Relaxed structures: Li4PbSiP4

In Li4PbSiP4, every Pb atom was replaced by Ge or Sn. Each began in the structure of Li4PbSiP4, and the atoms and the lattice relaxed within its symmetry.

Li4GeSiP4 (Amm2), held on the lattice of Li4PbSiP4, relaxed in PBEsol (GPAW):
{"group": "Amm2", "cell": {"a": 10.497, "b": 3.246, "c": 10.815}, "sites": [["Ge", "2a", 0, 0, 0.5982], ["Li", "2a", 0, 0, 0.8936], ["Li", "2b", 0.5, 0, 0.2918], ["Li", "4c", 0.3108, 0, 0.9312], ["P", "4c", 0.1805, 0, 0.733], ["P", "4c", 0.3111, 0, 0.1598], ["Si", "2b", 0.5, 0, 0.5684]]}
